Relaxed structures: ZrNbC2

In ZrNbC2 at 5 GPa, every C atom was replaced by Si, P or Ge. Each began in the structure of ZrNbC2, and the atoms and the lattice relaxed at 5 GPa within its symmetry.

ZrNbC2 (P-6m2), at 5 GPa, relaxed in LDA (GPAW):
{"group": "P-6m2", "cell": {"a": 3.16, "c": 5.224}, "sites": [["C", "2g", 0, 0, 0.2638], ["Nb", "1f", "2/3", "1/3", 0.5], ["Zr", "1c", "1/3", "2/3", 0]]}

ZrNbC2 (P-6m2), at 5 GPa, relaxed in OFR2 (VASP):
{"group": "P-6m2", "cell": {"a": 3.196, "c": 5.303}, "sites": [["C", "2g", 0, 0, 0.2632], ["Nb", "1f", "2/3", "1/3", 0.5], ["Zr", "1c", "1/3", "2/3", 0]]}

ZrNbSi2 (P-6m2), at 5 GPa, relaxed in r2SCAN (VASP):
{"group": "P-6m2", "cell": {"a": 3.905, "c": 5.293}, "sites": [["Nb", "1f", "2/3", "1/3", 0.5], ["Si", "2g", 0, 0, 0.2668], ["Zr", "1c", "1/3", "2/3", 0]]}

ZrNbSi2 (P-6m2), at 5 GPa, relaxed in PBEsol (Quantum ESPRESSO):
{"group": "P-6m2", "cell": {"a": 3.876, "c": 5.256}, "sites": [["Nb", "1f", "2/3", "1/3", 0.5], ["Si", "2g", 0, 0, 0.2648], ["Zr", "1c", "1/3", "2/3", 0]]}

ZrNbSi2 (P-6m2), at 5 GPa, relaxed in LDA (GPAW):
{"group": "P-6m2", "cell": {"a": 3.849, "c": 5.23}, "sites": [["Nb", "1f", "2/3", "1/3", 0.5], ["Si", "2g", 0, 0, 0.2647], ["Zr", "1c", "1/3", "2/3", 0]]}

ZrNbSi2 (P-6m2), at 5 GPa, relaxed in OFR2 (VASP):
{"group": "P-6m2", "cell": {"a": 3.888, "c": 5.275}, "sites": [["Nb", "1f", "2/3", "1/3", 0.5], ["Si", "2g", 0, 0, 0.2661], ["Zr", "1c", "1/3", "2/3", 0]]}

ZrNbP2 (P-6m2), at 5 GPa, relaxed in r2SCAN (VASP):
{"group": "P-6m2", "cell": {"a": 3.501, "c": 6.332}, "sites": [["Nb", "1f", "2/3", "1/3", 0.5], ["P", "2g", 0, 0, 0.2631], ["Zr", "1c", "1/3", "2/3", 0]]}

ZrNbP2 (P-6m2), at 5 GPa, relaxed in PBEsol (Quantum ESPRESSO):
{"group": "P-6m2", "cell": {"a": 3.462, "c": 6.298}, "sites": [["Nb", "1f", "2/3", "1/3", 0.5], ["P", "2g", 0, 0, 0.2626], ["Zr", "1c", "1/3", "2/3", 0]]}

ZrNbP2 (P-6m2), at 5 GPa, relaxed in LDA (GPAW):
{"group": "P-6m2", "cell": {"a": 3.441, "c": 6.255}, "sites": [["Nb", "1f", "2/3", "1/3", 0.5], ["P", "2g", 0, 0, 0.2624], ["Zr", "1c", "1/3", "2/3", 0]]}

ZrNbP2 (P-6m2), at 5 GPa, relaxed in OFR2 (VASP):
{"group": "P-6m2", "cell": {"a": 3.474, "c": 6.357}, "sites": [["Nb", "1f", "2/3", "1/3", 0.5], ["P", "2g", 0, 0, 0.2629], ["Zr", "1c", "1/3", "2/3", 0]]}

ZrNbGe2 (P-6m2), at 5 GPa, relaxed in r2SCAN (VASP):
{"group": "P-6m2", "cell": {"a": 3.929, "c": 5.54}, "sites": [["Ge", "2g", 0, 0, 0.2637], ["Nb", "1f", "2/3", "1/3", 0.5], ["Zr", "1c", "1/3", "2/3", 0]]}

ZrNbGe2 (P-6m2), at 5 GPa, relaxed in LDA (GPAW):
{"group": "P-6m2", "cell": {"a": 3.865, "c": 5.464}, "sites": [["Ge", "2g", 0, 0, 0.2621], ["Nb", "1f", "2/3", "1/3", 0.5], ["Zr", "1c", "1/3", "2/3", 0]]}

ZrNbGe2 (P-6m2), at 5 GPa, relaxed in OFR2 (VASP):
{"group": "P-6m2", "cell": {"a": 3.909, "c": 5.52}, "sites": [["Ge", "2g", 0, 0, 0.263], ["Nb", "1f", "2/3", "1/3", 0.5], ["Zr", "1c", "1/3", "2/3", 0]]}
